Crystal record: NbW2MoC4 (Cmm2)

The starting structure is that of WMoC2 (Pmm2), with 1/2 of the Mo replaced by Nb in one ordered arrangement.

How was it computed?
We optimised the atoms and lattice with plane-wave PBE in GPAW, keeping the symmetry. For comparison we relaxed it with the machine-learned potential MACE-MPA-0.

Computing times, on virtual CPUs of a shared server
Method | k-points | One run
PBE (GPAW) | 9×9×8 | 2.6 min on 4 CPUs
rSCAN (VASP) | 9×9×8 | not given
MACE-MPA-0 | n/a | under 1 s on 1 CPU
One run is the wall time to compute the 8-atom cell from scratch, at fixed geometry with those k-points, plus any analysis of its bands, orbitals and charges, which differs between methods.

The density of states is a broadened average over interpolated bands, and can be 20% or more from the value at the Fermi level itself. The formation energy's elemental references include diamond-cubic C.

Where are the atoms?
The crystal is orthorhombic (Cmm2). Its primitive cell in POSCAR format:
NbW2MoC4
1.0
2.8499 -2.9487 0
2.8499 2.9487 0
0 0 5.1077
C Nb Mo W
4 1 1 2
Direct
0 0.5 0.0057
0.2454 0.2454 0.4947
0.5 0 0.0057
0.7546 0.7546 0.4947
0.5 0.5 0.835
0 0 0.8334
0.249 0.751 0.3321
0.751 0.249 0.3321

What does the calculation predict?
Method | Formation energy (eV/atom) | Volume per atom (Å³) | Bulk modulus (GPa) | Density of states at E_F (states/eV per atom)
PBE | −0.209 | 10.73 | n/a | 0.37
MACE-MPA-0 | −0.122 | 10.64 | 404 | n/a

It has no band gap in PBE.

What is known of its stability?
At 0 K, MACE-MPA-0 finds no imaginary vibration in a supercell of 64 atoms.